Crystal record: Be4MoCr (P-3m1)

The starting structure is Materials Project mp-1227375.

Method
VASP relaxed the atoms and the lattice in PBE, with PBE PAW potentials (Be, Cr_pv, Mo_pv), a 520 eV cutoff, Gaussian smearing of 0.1 eV and 7×7×4 k-points along the computed cell's own vectors. The spins are collinear and spin–orbit coupling is left out, so no moment has an orbital part. An atom's moment is the part within a sphere round it, so the atoms' moments needn't add up to the cell's. In a test, such moments on V to Ni lay typically 0.2 to 0.4 μB from measured ordered moments. In a test, a search of spin orders like the one below ended with antiparallel spins for three in four known antiferromagnets, and with parallel ones for seven in eight ferromagnets.

Computing times, on virtual CPUs of a shared Intel Xeon server
Method | k-points | Work | Runs | Total CPU time
PBE (VASP) | 7×7×4 | 1 cell of 12 atoms, relaxed | 7 | 45 min
A total includes any relaxation, mostly from another method's geometry, and further runs for band edges, spin states, other properties or references, whose cells and meshes can differ.

The PBE formation energy is against the pure elements, each relaxed by the same method, and has no fitted corrections. In a test on known compounds, such values lay typically 0.05 eV per atom from measured enthalpies, and over 0.18 in one case of ten. It doesn't show whether the crystal is stable against other compounds.

Structure
The crystal is trigonal (P-3m1). Its 12-atom cell in POSCAR format:
Be4MoCr
1.0
4.3496 0 0
-2.1748 3.7669 0
0 0 7.1204
Be Cr Mo
8 2 2
Direct
0 0 0.5
0 0 0
0.8302 0.1698 0.2577
0.8302 0.6604 0.2577
0.3396 0.1698 0.2577
0.1698 0.8302 0.7423
0.1698 0.3396 0.7423
0.6604 0.8302 0.7423
0.3333 0.6667 0.4387
0.6667 0.3333 0.5613
0.6667 0.3333 0.9338
0.3333 0.6667 0.0662

Spin moments in μB, in the same order of atoms:
PBE: 0.00 0.00 −0.01 −0.01 −0.01 0.01 0.01 0.01 1.33 −1.33 0.21 −0.21

Results
Net spin moment of the 12-atom cell: PBE gives 0.00 μB
Formation energy: PBE gives −0.245 eV/atom
Volume: PBE gives 9.72 Å³ per atom

In PBE the state given has antiparallel spins that cancel, and no gap or one of under 0.1 eV. Its spins started with sizes of 3 μB on Cr. The crystal was first relaxed from a start with parallel spins, and two other patterns of signs were then tried at that geometry. The lower lay 14 meV per atom of Cr below the first state, so it was relaxed in its turn and is the one given. The first had no atom with a moment of 0.1 μB or more, with a net moment of 0.00 μB for this cell. An order that wasn't tried may lie lower. The relaxation kept the symmetry of the atoms and their starting spins. Any distortions of under 0.02 Å were then averaged out.